Relaxed structures: C5BCl2MnO5

Hydrostatic pressure was applied to C5BCl2MnO5. The atoms and the lattice relaxed at each pressure.

C5BCl2MnO5 (Fdd2), relaxed in HSE06+D3 (VASP):
{"group": "Fdd2", "cell": {"a": 6.8, "b": 23.949, "c": 12.113}, "sites": [["B", "8a", 0, 0, 0.3114], ["C", "8a", 0, 0, 0.6345], ["C", "16b", 0.0119, 0.2841, 0.7156], ["C", "16b", 0.121, 0.4314, 0.9778], ["Cl", "16b", 0.0194, 0.061, 0.2304], ["Mn", "8a", 0, 0, 0.4839], ["O", "8a", 0, 0, 0.7289], ["O", "16b", 0.056, 0.1386, 0.7231], ["O", "16b", 0.1148, 0.4442, 0.4503]]}

C5BCl2MnO5 (Fdd2), relaxed in rVV10 (our DFT code):
{"group": "Fdd2", "cell": {"a": 6.61, "b": 23.458, "c": 11.934}, "sites": [["B", "8a", 0, 0, 0.3069], ["C", "8a", 0, 0, 0.6405], ["C", "16b", 0.0014, 0.2852, 0.7148], ["C", "16b", 0.1237, 0.4286, 0.9793], ["Cl", "16b", 0.019, 0.0632, 0.2246], ["Mn", "8a", 0, 0, 0.4847], ["O", "8a", 0, 0, 0.737], ["O", "16b", 0.0537, 0.1341, 0.7251], ["O", "16b", 0.0999, 0.4422, 0.4481]]}

C5BCl2MnO5 (Fdd2), relaxed in r2SCAN+D3(BJ) (our DFT code):
{"group": "Fdd2", "cell": {"a": 6.607, "b": 23.577, "c": 11.943}, "sites": [["B", "8a", 0, 0, 0.6905], ["C", "8a", 0, 0, 0.3618], ["C", "16b", 0.0047, 0.2155, 0.7852], ["C", "16b", 0.1222, 0.0701, 0.521], ["Cl", "16b", 0.0197, 0.4376, 0.2725], ["Mn", "8a", 0, 0, 0.5152], ["O", "8a", 0, 0, 0.2663], ["O", "16b", 0.0553, 0.3638, 0.7758], ["O", "16b", 0.1044, 0.0567, 0.0522]]}

C5BCl2MnO5 (Fdd2), relaxed in r2SCAN+rVV10 (our DFT code):
{"group": "Fdd2", "cell": {"a": 6.538, "b": 23.403, "c": 11.855}, "sites": [["B", "8a", 0, 0, 0.3087], ["C", "8a", 0, 0, 0.6396], ["C", "16b", 0.0021, 0.2847, 0.7147], ["C", "16b", 0.1227, 0.4292, 0.9793], ["Cl", "16b", 0.02, 0.0629, 0.2261], ["Mn", "8a", 0, 0, 0.4851], ["O", "8a", 0, 0, 0.7359], ["O", "16b", 0.0552, 0.135, 0.7243], ["O", "16b", 0.1005, 0.4428, 0.4473]]}

C5BCl2MnO5 (Fdd2), relaxed in optB88-vdW (SIESTA):
{"group": "Fdd2", "cell": {"a": 6.385, "b": 22.78, "c": 11.682}, "sites": [["B", "8a", 0, 0, 0.6937], ["C", "8a", 0, 0, 0.3561], ["C", "16b", 0.0047, 0.286, 0.287], ["C", "16b", 0.1236, 0.3234, 0.7687], ["Cl", "16b", 0.0221, 0.4343, 0.2786], ["Mn", "8a", 0, 0, 0.5142], ["O", "8a", 0, 0, 0.2558], ["O", "16b", 0.0493, 0.3704, 0.7723], ["O", "16b", 0.0863, 0.0596, 0.057]]}

C5BCl2MnO5 (Fdd2), at 1 GPa, relaxed in HSE06+D3 (VASP):
{"group": "Fdd2", "cell": {"a": 6.573, "b": 23.256, "c": 11.792}, "sites": [["B", "8a", 0, 0, 0.6914], ["C", "8a", 0, 0, 0.3609], ["C", "16b", 0.0048, 0.2149, 0.7848], ["C", "16b", 0.1233, 0.0707, 0.5211], ["Cl", "16b", 0.0194, 0.4372, 0.2744], ["Mn", "8a", 0, 0, 0.5152], ["O", "8a", 0, 0, 0.264], ["O", "16b", 0.0536, 0.3651, 0.7759], ["O", "16b", 0.1038, 0.0578, 0.0515]]}

C5BCl2MnO5 (Fdd2), at 1 GPa, relaxed in rVV10 (our DFT code):
{"group": "Fdd2", "cell": {"a": 6.44, "b": 22.989, "c": 11.702}, "sites": [["B", "8a", 0, 0, 0.3049], ["C", "8a", 0, 0, 0.6437], ["C", "16b", 0.0041, 0.2141, 0.2145], ["C", "16b", 0.1249, 0.4269, 0.9802], ["Cl", "16b", 0.0192, 0.0644, 0.2212], ["Mn", "8a", 0, 0, 0.4855], ["O", "8a", 0, 0, 0.7421], ["O", "16b", 0.0531, 0.1313, 0.7258], ["O", "16b", 0.0915, 0.4406, 0.4467]]}

C5BCl2MnO5 (Fdd2), at 1 GPa, relaxed in r2SCAN+D3(BJ) (our DFT code):
{"group": "Fdd2", "cell": {"a": 6.412, "b": 23.006, "c": 11.678}, "sites": [["B", "8a", 0, 0, 0.3071], ["C", "8a", 0, 0, 0.6419], ["C", "16b", 0.0018, 0.2147, 0.2145], ["C", "16b", 0.1236, 0.428, 0.98], ["Cl", "16b", 0.0205, 0.0639, 0.2235], ["Mn", "8a", 0, 0, 0.4856], ["O", "8a", 0, 0, 0.7395], ["O", "16b", 0.0545, 0.1328, 0.7251], ["O", "16b", 0.0944, 0.4417, 0.4464]]}

C5BCl2MnO5 (Fdd2), at 1 GPa, relaxed in r2SCAN+rVV10 (our DFT code):
{"group": "Fdd2", "cell": {"a": 6.365, "b": 22.905, "c": 11.627}, "sites": [["B", "8a", 0, 0, 0.3067], ["C", "8a", 0, 0, 0.6428], ["C", "16b", 0.0037, 0.2146, 0.2145], ["C", "16b", 0.1237, 0.4275, 0.9801], ["Cl", "16b", 0.0213, 0.0642, 0.2227], ["Mn", "8a", 0, 0, 0.4859], ["O", "8a", 0, 0, 0.7409], ["O", "16b", 0.0548, 0.132, 0.725], ["O", "16b", 0.0916, 0.4413, 0.446]]}

C5BCl2MnO5 (Fdd2), at 1 GPa, relaxed in optB88-vdW (SIESTA):
{"group": "Fdd2", "cell": {"a": 6.285, "b": 22.584, "c": 11.544}, "sites": [["B", "8a", 0, 0, 0.3051], ["C", "8a", 0, 0, 0.6456], ["C", "16b", 0.0082, 0.2137, 0.2134], ["C", "16b", 0.1239, 0.1758, 0.7313], ["Cl", "16b", 0.0237, 0.0662, 0.2195], ["Mn", "8a", 0, 0, 0.4862], ["O", "8a", 0, 0, 0.747], ["O", "16b", 0.051, 0.1281, 0.7271], ["O", "16b", 0.081, 0.4396, 0.4433]]}

C5BCl2MnO5 (Fdd2), at 2 GPa, relaxed in HSE06+D3 (VASP):
{"group": "Fdd2", "cell": {"a": 6.424, "b": 22.875, "c": 11.603}, "sites": [["B", "8a", 0, 0, 0.3071], ["C", "8a", 0, 0, 0.6417], ["C", "16b", 0.0001, 0.2144, 0.2151], ["C", "16b", 0.1243, 0.428, 0.9793], ["Cl", "16b", 0.0205, 0.0637, 0.223], ["Mn", "8a", 0, 0, 0.4854], ["O", "8a", 0, 0, 0.7401], ["O", "16b", 0.0531, 0.1326, 0.7242], ["O", "16b", 0.0962, 0.441, 0.4477]]}

C5BCl2MnO5 (Fdd2), at 2 GPa, relaxed in rVV10 (our DFT code):
{"group": "Fdd2", "cell": {"a": 6.318, "b": 22.696, "c": 11.554}, "sites": [["B", "8a", 0, 0, 0.6963], ["C", "8a", 0, 0, 0.3544], ["C", "16b", 0.0082, 0.2862, 0.2856], ["C", "16b", 0.125, 0.3242, 0.7694], ["Cl", "16b", 0.0209, 0.4349, 0.2807], ["Mn", "8a", 0, 0, 0.5141], ["O", "8a", 0, 0, 0.2548], ["O", "16b", 0.054, 0.3707, 0.774], ["O", "16b", 0.0852, 0.0603, 0.054]]}

C5BCl2MnO5 (Fdd2), at 2 GPa, relaxed in r2SCAN+D3(BJ) (our DFT code):
{"group": "Fdd2", "cell": {"a": 6.291, "b": 22.677, "c": 11.516}, "sites": [["B", "8a", 0, 0, 0.3057], ["C", "8a", 0, 0, 0.6441], ["C", "16b", 0.006, 0.2143, 0.2145], ["C", "16b", 0.124, 0.4268, 0.9804], ["Cl", "16b", 0.0219, 0.0647, 0.2212], ["Mn", "8a", 0, 0, 0.4861], ["O", "8a", 0, 0, 0.7431], ["O", "16b", 0.0549, 0.1307, 0.7252], ["O", "16b", 0.088, 0.4406, 0.4457]]}

C5BCl2MnO5 (Fdd2), at 2 GPa, relaxed in r2SCAN+rVV10 (our DFT code):
{"group": "Fdd2", "cell": {"a": 6.254, "b": 22.607, "c": 11.476}, "sites": [["B", "8a", 0, 0, 0.3054], ["C", "8a", 0, 0, 0.6448], ["C", "16b", 0.0075, 0.2142, 0.2145], ["C", "16b", 0.1241, 0.4264, 0.9805], ["Cl", "16b", 0.0227, 0.065, 0.2205], ["Mn", "8a", 0, 0, 0.4863], ["O", "8a", 0, 0, 0.7442], ["O", "16b", 0.0552, 0.1301, 0.7252], ["O", "16b", 0.0858, 0.4404, 0.4454]]}

C5BCl2MnO5 (Fdd2), at 2 GPa, relaxed in optB88-vdW (SIESTA):
{"group": "Fdd2", "cell": {"a": 6.203, "b": 22.418, "c": 11.431}, "sites": [["B", "8a", 0, 0, 0.3042], ["C", "8a", 0, 0, 0.6471], ["C", "16b", 0.011, 0.2135, 0.2137], ["C", "16b", 0.1245, 0.1751, 0.7313], ["Cl", "16b", 0.0254, 0.0665, 0.218], ["Mn", "8a", 0, 0, 0.4865], ["O", "8a", 0, 0, 0.7494], ["O", "16b", 0.053, 0.1268, 0.7265], ["O", "16b", 0.0768, 0.4389, 0.4435]]}

C5BCl2MnO5 (Fdd2), at 3 GPa, relaxed in HSE06+D3 (VASP):
{"group": "Fdd2", "cell": {"a": 6.317, "b": 22.599, "c": 11.466}, "sites": [["B", "8a", 0, 0, 0.306], ["C", "8a", 0, 0, 0.6436], ["C", "16b", 0.0036, 0.2141, 0.2151], ["C", "16b", 0.1244, 0.427, 0.9797], ["Cl", "16b", 0.0218, 0.0644, 0.2211], ["Mn", "8a", 0, 0, 0.4859], ["O", "8a", 0, 0, 0.7431], ["O", "16b", 0.0539, 0.1308, 0.7243], ["O", "16b", 0.0906, 0.4402, 0.4471]]}

C5BCl2MnO5 (Fdd2), at 3 GPa, relaxed in rVV10 (our DFT code):
{"group": "Fdd2", "cell": {"a": 6.23, "b": 22.491, "c": 11.438}, "sites": [["B", "8a", 0, 0, 0.3029], ["C", "8a", 0, 0, 0.6471], ["C", "16b", 0.0111, 0.2135, 0.2145], ["C", "16b", 0.125, 0.4251, 0.9808], ["Cl", "16b", 0.0221, 0.0656, 0.2178], ["Mn", "8a", 0, 0, 0.4863], ["O", "8a", 0, 0, 0.7477], ["O", "16b", 0.055, 0.1279, 0.7258], ["O", "16b", 0.0808, 0.4389, 0.4456]]}

C5BCl2MnO5 (Fdd2), at 3 GPa, relaxed in r2SCAN+D3(BJ) (our DFT code):
{"group": "Fdd2", "cell": {"a": 6.198, "b": 22.446, "c": 11.393}, "sites": [["B", "8a", 0, 0, 0.3047], ["C", "8a", 0, 0, 0.6457], ["C", "16b", 0.0091, 0.214, 0.2145], ["C", "16b", 0.1241, 0.4259, 0.9807], ["Cl", "16b", 0.0231, 0.0653, 0.2196], ["Mn", "8a", 0, 0, 0.4865], ["O", "8a", 0, 0, 0.7457], ["O", "16b", 0.0556, 0.1292, 0.7252], ["O", "16b", 0.0832, 0.4399, 0.4453]]}

C5BCl2MnO5 (Fdd2), at 3 GPa, relaxed in r2SCAN+rVV10 (our DFT code):
{"group": "Fdd2", "cell": {"a": 6.168, "b": 22.389, "c": 11.361}, "sites": [["B", "8a", 0, 0, 0.3045], ["C", "8a", 0, 0, 0.6464], ["C", "16b", 0.0104, 0.2139, 0.2145], ["C", "16b", 0.1241, 0.4256, 0.9808], ["Cl", "16b", 0.0238, 0.0655, 0.219], ["Mn", "8a", 0, 0, 0.4867], ["O", "8a", 0, 0, 0.7467], ["O", "16b", 0.056, 0.1287, 0.7251], ["O", "16b", 0.0813, 0.4396, 0.445]]}

C5BCl2MnO5 (Fdd2), at 3 GPa, relaxed in optB88-vdW (SIESTA):
{"group": "Fdd2", "cell": {"a": 6.135, "b": 22.281, "c": 11.34}, "sites": [["B", "8a", 0, 0, 0.3036], ["C", "8a", 0, 0, 0.6482], ["C", "16b", 0.0134, 0.2133, 0.214], ["C", "16b", 0.125, 0.1745, 0.7312], ["Cl", "16b", 0.0264, 0.0668, 0.2168], ["Mn", "8a", 0, 0, 0.4868], ["O", "8a", 0, 0, 0.7512], ["O", "16b", 0.0547, 0.1258, 0.7259], ["O", "16b", 0.0733, 0.4383, 0.4436]]}
